Relaxed structures from a DFT study of Ge on S's site in CdS (F-43m)

They can include metastable forms and reference structures, such as a clean host or a free molecule. Learned potentials proposed many of the starting structures, and made any amorphous part.

A periodic cell (Cd27GeS26, charge -2), relaxed in r2SCAN:
54
Lattice="-8.8163 0 8.8163 0 8.8163 8.8163 -8.8163 8.8163 0" pbc="T T T"
Cd -5.875 2.95 2.937
Cd -11.731 8.813 2.944
Cd -8.829 5.901 2.953
S -4.408 4.416 4.406
S -7.35 7.313 4.433
S -10.332 10.276 4.455
Cd -8.821 8.812 5.849
Cd -8.812 2.937 5.928
Cd -2.933 2.968 5.872
Cd -11.752 5.873 5.879
Cd -5.876 5.904 5.87
Cd -14.687 8.815 5.901
S -7.319 4.444 7.303
S -4.398 7.357 7.338
S -13.167 10.279 7.292
S -7.347 10.281 7.343
S -10.279 13.231 7.35
S -10.271 7.329 7.357
Cd -11.704 2.937 8.818
Cd -8.807 5.829 8.819
Cd -14.678 5.903 8.801
Cd -2.931 5.903 8.809
Cd -11.78 8.812 8.807
Cd -5.874 8.82 8.811
Cd -14.707 11.72 8.838
Cd -8.815 11.763 8.815
Cd -17.56 8.857 8.897
S -10.325 4.445 10.306
S -13.193 7.312 10.28
S -7.344 7.34 10.285
Ge -16.162 10.342 10.28
S -10.288 10.283 10.282
S -4.405 10.281 10.288
S -7.345 13.228 10.284
S -13.173 13.266 10.268
S -10.314 16.126 10.294
Cd -14.773 8.858 11.673
Cd -17.604 11.719 11.729
Cd -14.696 14.651 11.748
Cd -11.757 5.903 11.755
Cd -8.818 8.822 11.755
Cd -11.801 11.757 11.757
S -10.29 7.357 13.233
S -13.215 10.259 13.231
S -7.34 10.282 13.226
S -10.281 13.194 13.23
S -13.229 16.146 13.219
S -16.177 13.264 13.269
Cd -14.691 11.756 14.646
Cd -8.814 5.903 14.698
Cd -11.754 8.866 14.691
S -16.155 16.13 16.136
S -10.293 10.258 16.156
S -13.219 13.194 16.165

A periodic cell (Cd27GeS26, atomic moments summing to 1.1 μB), relaxed in r2SCAN:
54
Lattice="-8.8163 0 8.8163 0 8.8163 8.8163 -8.8163 8.8163 0" pbc="T T T"
Cd -8.794 5.927 2.92
Cd -2.943 5.87 2.941
Cd -0.088 2.999 3.022
S -4.397 4.38 4.416
S -7.316 7.338 4.425
S -10.296 10.235 4.428
Cd -11.756 5.904 5.872
Cd -5.872 5.869 5.871
Cd -2.928 8.734 5.879
Cd -8.784 8.793 5.894
Cd -11.748 11.741 5.884
Cd -8.797 14.679 5.896
S -7.375 4.411 7.318
S -13.209 10.235 7.33
S -10.279 13.196 7.35
S -10.283 7.345 7.356
S -4.404 7.302 7.365
S -7.335 10.28 7.352
Cd -5.825 2.991 8.706
Cd -14.704 5.928 8.839
Cd -8.811 5.889 8.822
Cd -5.861 8.818 8.806
Cd -8.805 11.749 8.826
Cd -11.733 14.676 8.835
Cd -11.749 8.796 8.851
S -10.275 16.174 10.25
S -10.296 4.406 10.271
S -13.217 7.348 10.327
S -7.343 7.347 10.281
Ge -16.147 10.237 10.305
S -10.283 10.283 10.292
S -4.404 10.287 10.277
S -13.222 13.204 10.287
S -7.343 13.229 10.286
Cd -5.888 5.872 11.737
Cd -2.945 8.798 11.722
Cd -5.88 11.757 11.747
Cd -8.822 8.816 11.754
Cd -11.745 11.761 11.771
Cd -14.615 8.898 11.86
S -10.259 7.304 13.219
S -7.353 10.284 13.216
S -16.143 13.213 13.24
S -10.282 13.271 13.196
S -13.233 16.154 13.202
S -13.134 10.309 13.318
Cd -8.846 11.773 14.649
Cd -5.901 8.796 14.67
Cd -14.667 11.762 14.719
S -10.366 10.323 16.074
S -13.237 13.272 16.173
S -16.183 16.168 16.159
Cd -8.885 8.926 17.536
Cd -11.779 11.774 17.604

A periodic cell (Cd27GeS26, charge +2), relaxed in r2SCAN:
54
Lattice="-8.8163 0 8.8163 0 8.8163 8.8163 -8.8163 8.8163 0" pbc="T T T"
Cd -11.707 8.864 2.942
Cd -3.12 5.872 3.136
Cd -5.712 8.4 3.189
Cd -8.86 11.984 3.438
S -4.392 4.204 4.456
S -7.359 7.154 4.543
S -10.233 10.246 4.514
Cd -3.18 8.666 5.632
Cd -11.779 5.934 5.884
Cd -5.889 5.584 5.991
Cd -8.754 8.772 5.972
Cd -14.668 8.958 6.012
Cd -5.818 11.725 5.955
Cd -11.732 11.667 6.061
S -4.469 7.221 7.29
S -7.57 4.119 7.384
S -10.311 7.352 7.4
S -7.294 10.258 7.387
S -10.223 13.216 7.373
S -13.297 10.398 7.607
Cd -3.003 11.633 8.695
Cd -8.779 5.939 8.771
Cd -2.772 6.029 8.761
Cd -5.835 8.758 8.819
Cd -8.79 11.725 8.847
Cd -5.958 14.647 8.793
Cd -11.744 8.85 8.861
Ge -8.055 2.534 9.178
Cd -14.396 11.805 9.515
S -9.84 3.893 10.052
S -10.159 16.351 10.237
S -13.192 7.223 10.262
S -7.316 7.29 10.287
S -10.253 10.256 10.332
S -4.391 10.252 10.276
S -7.348 13.201 10.316
S -12.942 13.521 10.452
Cd -8.785 8.759 11.744
Cd -5.92 11.671 11.721
Cd -8.84 14.734 11.669
Cd -11.665 11.77 11.77
Cd -14.588 14.861 11.85
S -13.375 10.318 13.032
S -10.271 7.225 13.175
S -7.354 10.225 13.228
S -10.318 13.343 13.186
S -13.182 16.34 13.333
S -15.999 13.348 13.357
Cd -8.996 11.674 14.472
Cd -17.584 14.752 14.792
S -10.619 10.225 15.786
S -13.203 13.259 16.185
S -16.154 16.249 16.229
Cd -9.017 8.98 17.313

A periodic cell (Cd27GeS26, charge +2, atomic moments summing to 1.1 μB), relaxed in r2SCAN:
54
Lattice="-8.8163 0 8.8163 0 8.8163 8.8163 -8.8163 8.8163 0" pbc="T T T"
Cd -8.788 5.919 2.911
Cd -2.941 5.75 2.997
Cd -0.377 3.164 3.314
S -7.35 7.489 4.304
S -4.484 4.348 4.482
S -10.444 10.252 4.572
Cd -5.879 6.049 5.782
Cd -8.785 8.84 5.918
Cd -5.865 11.696 5.907
Cd -8.873 14.566 5.876
Cd -3.083 2.961 6.022
S -7.455 4.61 7.203
S -10.308 7.367 7.32
S -4.405 7.376 7.353
S -7.351 10.285 7.383
S -10.353 13.162 7.423
S -13.56 10.14 7.686
Cd -5.84 3.733 8.788
Cd -8.886 5.957 8.849
Cd -2.834 6.046 8.819
Cd -5.9 8.809 8.844
Cd -2.972 11.697 8.8
Cd -5.864 14.545 8.8
Cd -11.712 8.733 8.89
Cd -8.832 11.717 8.871
Ge -15.247 9.985 9.367
S -10.277 4.331 10.258
S -13.161 7.151 10.261
S -7.374 7.34 10.315
S -10.308 10.245 10.319
S -4.441 10.288 10.295
S -7.368 13.192 10.309
S -10.176 16.309 10.292
S -13.072 13.429 10.402
Cd -2.976 8.844 11.724
Cd -5.909 5.962 11.825
Cd -14.446 8.711 11.757
Cd -8.865 8.776 11.805
Cd -5.93 11.721 11.773
Cd -11.699 11.774 11.777
S -7.376 10.246 13.248
S -13.188 10.301 13.206
S -16.133 13.147 13.213
S -10.25 13.276 13.198
S -13.192 16.185 13.248
S -10.313 7.254 13.252
Cd -5.951 8.734 14.649
Cd -8.831 11.772 14.645
Cd -11.744 8.817 14.68
Cd -11.745 14.686 14.683
S -10.268 10.301 16.128
S -13.182 13.168 16.12
S -16.137 15.968 16.099
Cd -8.819 8.712 17.381

A periodic cell (Cd27GeS26, charge +4), relaxed in r2SCAN:
54
Lattice="-8.8163 0 8.8163 0 8.8163 8.8163 -8.8163 8.8163 0" pbc="T T T"
Cd -5.88 5.813 0.076
Cd -5.87 2.927 2.943
Cd -3.053 6 3.187
Cd -5.554 8.506 3.31
Cd -0.279 3.222 3.412
S -10.289 10.198 4.449
S -4.372 4.316 4.483
S -7.361 7.29 4.479
Cd -11.776 5.904 5.881
Cd -5.791 5.899 5.871
Cd -2.931 8.723 5.888
Cd -8.785 8.824 5.959
Cd -11.698 11.669 5.972
Cd -5.877 11.709 5.974
Cd -8.723 14.61 5.983
S -10.333 7.364 7.334
S -7.483 4.283 7.43
S -4.36 7.296 7.417
S -13.211 10.183 7.374
S -7.333 10.255 7.4
S -10.27 13.19 7.399
Cd -5.44 3.217 8.544
Cd -0.287 8.366 8.525
Cd -8.803 6.128 8.802
Cd -5.874 8.803 8.838
Cd -3.193 11.747 8.814
Cd -11.699 8.821 8.885
Cd -8.795 11.73 8.861
Cd -11.709 14.642 8.905
Ge -8.527 2.663 8.983
S -10.037 4.148 10.057
S -13.177 7.289 10.314
S -7.314 7.342 10.329
S -4.423 10.244 10.321
S -10.261 10.261 10.326
S -7.335 13.188 10.327
S -13.217 13.215 10.384
S -10.288 16.152 10.373
Cd -8.778 14.658 11.749
Cd -5.867 5.926 11.79
Cd -8.804 8.806 11.756
Cd -2.985 8.816 11.779
Cd -11.704 11.72 11.758
S -7.308 10.236 13.204
S -10.339 13.281 13.193
S -13.217 16.159 13.24
S -10.181 7.293 13.312
S -13.147 10.293 13.319
S -16.065 13.206 13.271
Cd -8.808 11.786 14.381
Cd -5.866 8.807 14.657
S -13.244 13.265 16.15
S -16.059 16.133 16.189
S -10.134 10.448 16.27

A periodic cell (Cd27GeS26, charge -1, atomic moments summing to 0.6 μB), relaxed in r2SCAN:
54
Lattice="-8.8163 0 8.8163 0 8.8163 8.8163 -8.8163 8.8163 0" pbc="T T T"
Cd -8.833 5.889 2.944
Cd -2.937 5.864 2.939
Cd -11.697 8.845 2.921
Cd -5.903 8.775 2.959
S -4.395 4.376 4.413
S -10.229 10.345 4.357
S -7.361 7.284 4.458
Cd -8.813 8.844 5.835
Cd -11.752 5.888 5.878
Cd -5.86 5.859 5.875
Cd -0.021 5.856 5.872
Cd -14.694 8.843 5.914
Cd -2.939 8.812 5.877
Cd -11.755 11.697 5.875
S -7.398 4.458 7.308
S -4.406 7.324 7.348
S -10.312 7.408 7.329
S -7.339 10.28 7.343
S -10.294 13.186 7.339
S -13.276 10.344 7.397
Cd -14.676 5.887 8.807
Cd -8.853 5.931 8.784
Cd -11.806 8.844 8.827
Cd -5.873 8.812 8.812
Cd -8.809 11.752 8.821
Cd -11.755 14.672 8.804
Cd -5.992 3.087 8.905
S -10.302 4.446 10.25
S -13.194 7.303 10.29
S -7.343 7.343 10.287
Ge -16.165 10.186 10.284
S -10.288 10.281 10.29
S -4.401 10.281 10.279
S -7.346 13.224 10.284
S -13.195 13.261 10.327
S -10.315 16.114 10.275
Cd -8.689 3.088 11.672
Cd -5.882 11.755 11.746
Cd -8.819 8.812 11.756
Cd -11.777 11.733 11.779
Cd -14.651 14.749 11.787
S -10.286 7.326 13.222
S -13.206 10.247 13.247
S -7.35 10.281 13.226
S -10.297 13.212 13.23
S -13.186 16.225 13.243
S -16.099 13.277 13.269
Cd -14.658 11.738 14.684
Cd -8.845 11.738 14.708
S -10.297 10.244 16.142
S -16.145 16.095 16.106
S -13.201 13.212 16.163
Cd -11.72 11.735 17.611
Cd -17.6 17.586 17.608

A periodic cell (Cd27GeS26, charge +1, atomic moments summing to 0.6 μB), relaxed in r2SCAN:
54
Lattice="-8.8163 0 8.8163 0 8.8163 8.8163 -8.8163 8.8163 0" pbc="T T T"
Cd -8.776 5.933 2.915
Cd -3.086 5.963 2.946
Cd -0.251 3.087 3.087
S -7.328 7.703 4.06
S -4.512 4.415 4.433
S -10.359 10.254 4.452
Cd -5.694 6.392 5.358
Cd -3.078 8.787 5.771
Cd -2.978 2.989 5.894
Cd -11.657 5.853 5.934
Cd -14.656 8.783 5.939
Cd -8.768 8.843 5.852
Cd -8.767 2.794 6.065
S -4.509 7.313 7.33
S -7.34 10.304 7.34
S -10.288 13.225 7.334
S -10.027 7.199 7.359
S -13.024 10.139 7.35
S -7.429 3.605 8.157
Cd -0.3 8.692 8.653
Cd -14.703 5.926 8.823
Cd -2.971 5.867 8.756
Cd -11.52 8.664 8.808
Cd -5.951 8.817 8.831
Cd -3.082 11.736 8.836
Cd -8.821 11.767 8.817
Cd -8.757 5.706 8.987
Cd -14.051 11.398 9.242
Ge -16.656 10.722 9.764
S -13.258 7.452 10.245
S -10.503 4.441 10.326
S -7.309 7.275 10.338
S -4.487 10.246 10.331
S -10.219 10.26 10.322
S -7.351 13.242 10.273
S -10.373 16.119 10.306
S -12.992 13.264 10.469
Cd -14.695 9.352 11.291
Cd -8.774 8.787 11.801
Cd -3.005 8.797 11.777
Cd -5.97 11.745 11.759
Cd -14.642 14.669 11.82
Cd -11.495 11.793 11.934
S -13.231 10.354 13.141
S -10.329 7.326 13.216
S -16.189 13.206 13.221
S -7.318 10.244 13.309
S -13.176 16.107 13.312
S -10.019 13.251 13.391
Cd -8.834 5.891 14.676
Cd -14.676 11.77 14.685
S -10.542 10.253 16.09
S -13.251 13.264 16.158
S -16.217 16.171 16.175

A periodic cell (Cd27GeS26, charge +1, atomic moments summing to 1.6 μB), relaxed in r2SCAN:
54
Lattice="-8.8163 0 8.8163 0 8.8163 8.8163 -8.8163 8.8163 0" pbc="T T T"
Cd -2.936 5.884 2.947
Cd -0.123 3.067 3.067
Cd -5.746 8.691 3.069
S -4.407 4.402 4.404
S -7.368 7.334 4.424
S -10.3 10.262 4.429
Cd -2.935 2.962 5.878
Cd -11.755 5.9 5.873
Cd -5.864 5.883 5.874
Cd -0.008 5.878 5.879
Cd -8.809 8.828 5.911
Cd -2.939 8.812 5.876
Cd -5.875 11.756 5.907
S -7.366 4.421 7.329
S -10.286 7.347 7.346
S -4.403 7.341 7.347
S -13.203 10.262 7.327
S -7.338 10.279 7.357
S -10.274 13.214 7.353
Cd -5.748 3.067 8.689
Cd -0.127 8.689 8.686
Cd -8.814 5.906 8.815
Cd -2.931 5.878 8.8
Cd -11.722 8.831 8.822
Cd -5.877 8.811 8.817
Cd -8.807 11.746 8.824
Cd -2.962 11.759 8.812
Cd -5.878 14.673 8.816
S -10.299 4.42 10.264
S -13.207 7.333 10.262
S -7.346 7.344 10.285
Ge -16.164 10.308 10.282
S -10.274 10.281 10.293
S -4.414 10.283 10.279
S -13.202 13.237 10.307
S -7.343 13.216 10.284
S -10.298 16.145 10.31
Cd -5.878 5.906 11.749
Cd -2.966 8.832 11.747
Cd -5.879 11.752 11.749
Cd -8.815 8.81 11.753
Cd -11.726 11.757 11.756
Cd -8.807 14.671 11.751
S -10.283 7.341 13.228
S -13.209 10.308 13.239
S -7.35 10.282 13.214
S -16.136 13.237 13.243
S -10.288 13.233 13.228
S -13.221 16.164 13.22
Cd -5.881 8.828 14.658
Cd -8.816 11.759 14.664
S -10.296 10.307 16.147
S -16.137 16.148 16.146
S -13.216 13.233 16.157

A periodic cell (Cd27GeS26, charge +3, atomic moments summing to 0.4 μB), relaxed in r2SCAN:
54
Lattice="-8.8163 0 8.8163 0 8.8163 8.8163 -8.8163 8.8163 0" pbc="T T T"
Cd -5.877 5.828 0.066
Cd -8.765 5.834 2.947
Cd -5.858 2.929 2.965
Cd -2.921 5.866 3.046
Cd -0.17 3.106 3.276
Cd -5.553 8.509 3.271
S -10.282 10.212 4.445
S -4.366 4.35 4.456
S -7.342 7.29 4.472
Cd -11.762 5.889 5.88
Cd -5.784 5.872 5.893
Cd -2.911 8.735 5.909
Cd -8.774 8.822 5.937
Cd -11.714 11.707 5.938
Cd -5.878 11.707 5.949
Cd -8.766 14.641 5.94
S -10.319 7.366 7.328
S -7.411 4.35 7.402
S -4.362 7.304 7.41
S -13.206 10.213 7.371
S -7.327 10.254 7.396
S -10.264 13.191 7.388
Cd -0.205 8.467 8.626
Cd -5.557 3.118 8.658
Cd -8.817 6.095 8.814
Cd -5.866 8.794 8.837
Cd -3.161 11.757 8.83
Cd -11.711 8.819 8.875
Cd -8.796 11.734 8.853
Cd -11.714 14.648 8.877
Ge -8.645 2.797 8.995
S -10.225 4.334 10.22
S -13.163 7.279 10.307
S -7.313 7.335 10.33
S -4.418 10.241 10.327
S -10.254 10.255 10.32
S -7.325 13.181 10.322
S -13.2 13.211 10.375
S -10.281 16.131 10.373
Cd -8.804 8.798 11.775
Cd -11.702 11.712 11.766
Cd -14.676 14.722 11.791
Cd -11.785 17.623 11.783
S -7.313 10.242 13.224
S -10.313 13.252 13.213
S -13.217 16.155 13.248
S -10.222 7.3 13.281
S -13.154 10.283 13.306
S -16.087 13.205 13.265
Cd -8.804 11.767 14.479
Cd -14.682 17.623 14.682
S -13.243 13.251 16.147
S -10.21 10.372 16.243
S -16.088 16.129 16.187

A periodic cell (Cd27GeS26, charge +3, atomic moments summing to 0.5 μB), relaxed in r2SCAN:
54
Lattice="-8.8163 0 8.8163 0 8.8163 8.8163 -8.8163 8.8163 0" pbc="T T T"
Ge -8.531 9.299 2.18
Cd -5.824 2.921 2.923
Cd -5.931 8.611 3.074
S -9.841 10.087 3.963
S -4.304 4.402 4.344
S -7.316 7.126 4.566
Cd -5.849 0.089 5.82
Cd -8.786 2.974 5.812
Cd -11.748 5.893 5.882
Cd -8.704 8.748 5.946
Cd -2.977 3.203 6.042
Cd -5.748 5.769 5.978
S -10.304 7.388 7.311
S -13.116 10.306 7.298
S -7.31 10.291 7.318
S -10.102 13.28 7.343
S -7.353 4.351 7.402
S -4.298 7.334 7.367
Cd -5.48 3.279 8.573
Cd -14.704 5.894 8.816
Cd -8.781 5.987 8.76
Cd -5.843 8.822 8.764
Cd -11.685 8.851 8.838
Cd -8.736 11.72 8.844
Cd -11.594 14.743 8.791
S -10.385 4.558 10.15
S -7.322 7.39 10.246
S -13.297 7.455 10.22
S -4.382 10.286 10.238
S -10.252 10.307 10.281
S -7.275 13.196 10.274
S -13.077 13.34 10.32
S -10.013 16.251 10.427
Cd -11.808 6.045 11.681
Cd -5.839 6.001 11.704
Cd -3.062 8.795 11.702
Cd -8.781 8.85 11.733
Cd -11.738 11.702 11.754
Cd -8.719 14.476 11.857
Cd -9.115 3.583 11.965
S -13.369 10.302 13.1
S -10.281 7.386 13.188
S -7.324 10.32 13.199
S -10.345 13.195 13.237
S -16.077 13.334 13.226
S -13.198 16.196 13.248
Cd -11.873 8.841 14.53
Cd -8.73 6.042 14.657
Cd -14.69 11.775 14.688
S -10.479 10.428 15.968
S -13.276 13.286 16.121
S -16.098 16.272 16.175
Cd -9.067 8.848 17.119
Cd -11.847 11.826 17.591

A periodic cell (Cd27GeS26, charge +3, atomic moments summing to 0.5 μB), relaxed in r2SCAN:
54
Lattice="-8.8163 0 8.8163 0 8.8163 8.8163 -8.8163 8.8163 0" pbc="T T T"
Cd -2.942 5.742 3.089
Cd -0.378 3.175 3.218
Cd -5.556 8.662 3.456
S -4.556 4.382 4.433
S -7.398 7.371 4.421
S -10.4 10.232 4.489
Cd -0.115 5.736 5.76
Cd -3.015 2.989 5.854
Cd -5.946 5.949 5.931
Cd -8.834 8.832 5.945
Cd -5.901 11.743 5.938
Cd -2.848 8.819 6.026
S -10.304 7.306 7.341
S -7.419 4.433 7.361
S -4.387 7.32 7.373
S -7.351 10.261 7.37
S -10.371 13.162 7.36
S -13.513 10.152 7.555
Cd -5.547 3.544 8.63
Cd -5.991 14.507 8.681
Cd -11.613 8.815 8.807
Cd -5.885 8.792 8.822
Cd -8.837 11.726 8.806
Cd -2.973 11.672 8.808
Cd -8.835 5.932 8.864
Cd -11.623 14.827 8.86
Ge -14.912 9.459 9.418
S -13.595 7.585 10.053
S -10.387 4.431 10.258
S -7.343 7.325 10.307
S -4.419 10.246 10.285
S -10.284 10.264 10.304
S -7.377 13.178 10.276
S -10.126 16.265 10.295
S -13.056 13.352 10.403
Cd -8.821 8.785 11.75
Cd -2.955 8.786 11.696
Cd -5.929 11.686 11.698
Cd -8.794 14.67 11.733
Cd -5.888 5.919 11.789
Cd -11.653 11.764 11.791
S -10.369 7.338 13.197
S -7.374 10.259 13.209
S -16.144 13.122 13.16
S -10.22 13.242 13.244
S -13.166 16.139 13.216
S -13.065 10.369 13.375
Cd -5.948 8.712 14.541
Cd -8.809 11.73 14.668
Cd -11.75 14.653 14.679
S -16.181 15.953 15.947
S -10.166 10.289 16.249
S -13.177 13.174 16.156
Cd -17.519 17.48 17.44

A periodic cell (Cd27GeS26, charge +2), relaxed in r2SCAN:
54
Lattice="-8.8163 0 8.8163 0 8.8163 8.8163 -8.8163 8.8163 0" pbc="T T T"
Cd -5.68 5.616 0.113
Cd -2.92 0.032 2.9
Cd -2.741 5.632 3.073
Cd -0.153 3.224 3.344
S -7.364 7.379 4.32
S -4.424 4.301 4.514
S -10.278 10.252 4.494
Cd -3.144 8.704 5.659
Cd -2.703 3.141 5.843
Cd -5.937 5.939 5.793
Cd -5.826 11.638 5.835
Cd -8.74 8.771 5.925
Cd -8.753 14.786 6.167
S -7.5 4.495 7.223
S -4.458 7.31 7.324
S -10.32 7.366 7.322
S -7.325 10.276 7.356
S -10.257 13.232 7.536
S -13.736 10.026 7.878
Cd -5.709 3.511 8.536
Cd -8.872 5.947 8.831
Cd -5.878 8.809 8.822
Cd -3.024 11.761 8.803
Cd -2.916 6.051 8.882
Cd -8.75 11.68 8.908
Cd -11.736 8.689 8.95
Ge -15.586 9.203 9.168
S -10.149 4.217 10.243
S -10.188 16.393 10.163
S -7.372 7.349 10.292
S -10.294 10.233 10.313
S -4.421 10.282 10.294
S -13.207 13.331 10.331
S -12.95 6.99 10.37
S -7.326 13.172 10.36
Cd -14.624 8.571 11.519
Cd -8.833 14.791 11.623
Cd -11.778 11.725 11.727
Cd -5.899 5.977 11.794
Cd -8.857 8.766 11.8
Cd -5.9 11.676 11.814
S -13.369 10.203 12.992
S -10.313 13.302 13.058
S -13.164 16.206 13.218
S -10.211 7.23 13.34
S -7.383 10.224 13.275
S -16.098 13.334 13.395
Cd -8.903 11.811 14.534
Cd -5.898 8.745 14.631
Cd -11.718 14.683 14.652
S -10.655 10.445 15.779
S -13.189 13.165 16.044
S -15.887 16.125 16.442
Cd -9.213 9.42 17.423

A periodic cell (Cd27GeS26, charge +2, atomic moments summing to 1.1 μB), relaxed in r2SCAN:
54
Lattice="-8.8163 0 8.8163 0 8.8163 8.8163 -8.8163 8.8163 0" pbc="T T T"
Cd -2.942 5.742 2.979
Cd -0.377 3.155 3.293
S -7.351 7.472 4.281
S -4.483 4.337 4.461
S -10.44 10.243 4.557
Cd -5.884 6.032 5.762
Cd -8.791 8.815 5.897
Cd -5.863 11.672 5.892
Cd -8.876 14.554 5.863
Cd -3.079 2.955 6.002
S -7.463 4.599 7.189
S -10.315 7.349 7.302
S -4.4 7.349 7.335
S -7.349 10.255 7.363
S -10.353 13.15 7.412
S -13.552 10.133 7.672
Cd -5.861 3.756 8.797
Cd -8.892 5.952 8.837
Cd -2.828 6.034 8.817
Cd -5.891 8.788 8.825
Cd -8.826 11.696 8.842
Cd -2.968 11.672 8.787
Cd -5.868 14.532 8.787
Cd -11.712 8.718 8.875
Ge -15.233 10.001 9.349
S -10.281 4.32 10.239
S -13.165 7.14 10.245
S -7.362 7.317 10.3
S -10.3 10.225 10.3
S -4.429 10.258 10.283
S -7.365 13.165 10.291
S -10.164 16.296 10.282
S -13.068 13.417 10.399
Cd -14.452 8.705 11.738
Cd -2.969 8.817 11.723
Cd -5.917 11.7 11.748
Cd -8.784 14.706 11.708
Cd -5.906 5.948 11.829
Cd -8.847 8.765 11.784
Cd -11.697 11.747 11.758
S -10.303 7.242 13.228
S -7.363 10.23 13.234
S -13.184 10.279 13.194
S -16.133 13.129 13.204
S -10.245 13.247 13.181
S -13.184 16.165 13.249
Cd -5.94 8.721 14.642
Cd -8.824 11.746 14.631
Cd -11.736 8.791 14.666
Cd -11.741 14.646 14.673
S -10.262 10.279 16.116
S -13.186 13.144 16.113
S -16.136 15.955 16.083
Cd -8.803 8.706 17.378

A periodic cell (Cd64GeS63, atomic moments summing to 1.1 μB), relaxed in r2SCAN:
128
Lattice="-11.755 0 11.755 0 11.755 11.755 -11.755 11.755 0" pbc="T T T"
Cd -5.9 5.899 0.001
Cd -8.82 5.887 2.934
Cd -2.956 5.882 2.94
Cd -5.871 8.803 2.949
Cd -11.739 8.863 2.917
Cd -0.091 2.996 3.025
S -4.404 4.391 4.408
S -7.337 7.328 4.417
S -10.251 10.264 4.433
S -13.246 13.184 4.429
Cd -5.875 5.861 5.88
Cd -14.689 8.824 5.866
Cd -8.803 8.795 5.891
Cd -2.933 8.791 5.876
Cd -11.727 11.73 5.883
Cd -5.825 11.714 5.93
Cd -14.704 14.683 5.887
Cd -8.798 14.695 5.903
Cd -11.756 17.636 5.893
S -7.347 4.391 7.348
S -10.295 7.342 7.348
S -4.407 7.327 7.348
S -16.166 13.203 7.345
S -13.225 16.148 7.344
S -13.226 10.283 7.35
S -7.34 10.264 7.364
S -10.286 13.222 7.353
Cd -8.815 5.886 8.793
Cd -17.642 8.824 8.82
Cd -11.758 8.816 8.817
Cd -5.878 8.791 8.822
Cd -0.008 8.805 8.811
Cd -14.693 11.75 8.822
Cd -2.988 11.717 8.766
Cd -8.811 11.755 8.817
Cd -17.626 14.682 8.806
Cd -11.753 14.692 8.822
Cd -14.694 17.619 8.816
Cd -8.82 17.653 8.835
S -10.311 4.425 10.243
S -13.23 7.345 10.284
S -7.354 7.326 10.291
S -16.166 10.285 10.29
S -10.286 10.283 10.284
S -4.419 10.267 10.283
S -19.086 13.184 10.261
S -13.225 13.22 10.287
S -7.346 13.227 10.283
S -16.168 16.147 10.283
S -10.288 16.164 10.288
S -13.231 19.088 10.279
Cd -8.765 2.992 11.637
Cd -2.939 8.809 11.749
Cd -5.878 11.757 11.747
Cd -11.76 5.883 11.752
Cd -14.697 8.818 11.755
Cd -8.816 8.817 11.75
Cd -20.587 8.865 11.776
Cd -17.637 11.732 11.787
Cd -11.756 11.755 11.755
Cd -14.692 14.692 11.757
Cd -8.818 14.698 11.754
Cd -17.624 17.629 11.754
Cd -11.753 17.641 11.757
S -13.248 4.412 13.214
S -16.162 7.343 13.221
S -10.289 7.339 13.22
S -13.227 10.283 13.226
S -7.348 10.284 13.218
Ge -22.026 13.152 13.241
S -16.163 13.223 13.224
S -10.287 13.223 13.222
S -4.41 13.225 13.22
S -19.101 16.151 13.216
S -13.223 16.163 13.22
S -7.35 16.164 13.225
S -16.167 19.098 13.22
S -10.286 19.107 13.223
S -13.218 22.052 13.175
S -19.097 10.283 13.273
Cd -8.823 5.87 14.683
Cd -11.76 8.816 14.693
Cd -5.883 8.813 14.688
Cd -2.941 11.732 14.658
Cd -14.698 11.755 14.697
Cd -8.819 11.755 14.689
Cd -17.621 14.696 14.704
Cd -11.757 14.698 14.69
Cd -5.882 14.694 14.687
Cd -14.68 17.651 14.687
Cd -20.488 11.837 14.813
S -13.213 19.13 16.14
S -13.218 7.326 16.157
S -16.147 10.263 16.169
S -10.29 10.283 16.16
S -13.229 13.227 16.161
S -7.349 13.221 16.158
S -22.033 16.164 16.185
S -16.155 16.188 16.152
S -10.286 16.164 16.157
S -19.108 19.091 16.152
S -16.167 22.037 16.151
S -18.988 13.251 16.28
Cd -8.819 8.811 17.622
Cd -5.883 11.749 17.621
Cd -11.764 11.755 17.627
Cd -14.7 14.707 17.621
Cd -8.821 14.694 17.622
Cd -17.631 17.643 17.632
Cd -11.756 17.656 17.605
S -13.226 10.267 19.089
S -16.162 13.247 19.103
S -10.289 13.223 19.093
S -19.106 16.19 19.118
S -13.233 16.195 19.072
S -22.038 19.099 19.099
S -16.168 19.12 19.096
S -19.108 22.036 19.091
Cd -11.784 14.704 20.525
Cd -8.846 11.73 20.558
Cd -17.637 14.708 20.571
Cd -14.704 17.648 20.561
S -13.338 13.264 21.922
S -16.183 16.193 22.038
S -22.077 22.038 22.031
S -19.12 19.131 22.056
Cd -11.84 11.866 23.395
Cd -14.723 14.704 23.486
